Relaxed structures: CdGa2O4

One point defect at a time was put into CdGa2O4: O vacancy; Ga vacancy; Ga-on-Cd antisite. The perfect cell has 28 atoms. Its lattice was held, and the atoms relaxed.

A neutral O vacancy in CdGa2O4 (Fd-3m), 28-atom cell, relaxed in PBEsol (VASP):
27
Lattice="-4.3184 -4.3184 0 -4.3184 4.3184 0 0 0 -8.6368" pbc="T T T"
O -0.908 0.908 -7.694
O -3.376 3.376 -7.717
Ga -7.522 1.062 -7.596
Ga -5.381 3.204 -7.596
O -3.065 -1.254 -7.383
O -5.513 1.195 -7.383
Cd -2.146 2.146 -6.443
O -7.352 1.172 -5.562
O -5.49 3.034 -5.562
Ga -3.169 -1.15 -5.413
Ga -5.355 1.036 -5.379
O -5.154 -0.989 -5.158
O -3.329 0.836 -5.158
Cd -0.047 0.047 -4.316
O -5.223 0.904 -3.342
Ga -5.465 -1.056 -3.181
Ga -3.262 1.146 -3.181
O -1.258 1.258 -3.06
O -3.108 3.108 -3.094
Cd -2.483 -1.836 -2.478
O -5.579 -1.235 -1.212
O -3.083 1.26 -1.212
Ga -1.071 1.071 -1.058
Ga -3.274 3.274 -1.081
O -3.372 -3.349 -0.962
O -0.97 -0.946 -0.962
Cd -4.295 -0.023 -0.021

A neutral Ga-on-Cd antisite in CdGa2O4 (Fd-3m), 28-atom cell, relaxed in PBEsol (VASP):
{"group": "P-4m2", "cell": {"a": 6.107, "c": 8.637}, "sites": [["Cd", "1c", 0.5, 0.5, 0.5], ["Cd", "2g", 0, 0.5, 0.7497], ["Ga", "1a", 0, 0, 0], ["Ga", "4j", 0, 0.2469, 0.3729], ["Ga", "4k", 0.2518, 0.5, 0.1203], ["O", "4j", 0, 0.2145, 0.6064], ["O", "4j", 0, 0.2623, 0.1262], ["O", "4k", 0.2107, 0.5, 0.3471], ["O", "4k", 0.2856, 0.5, 0.8931]]}
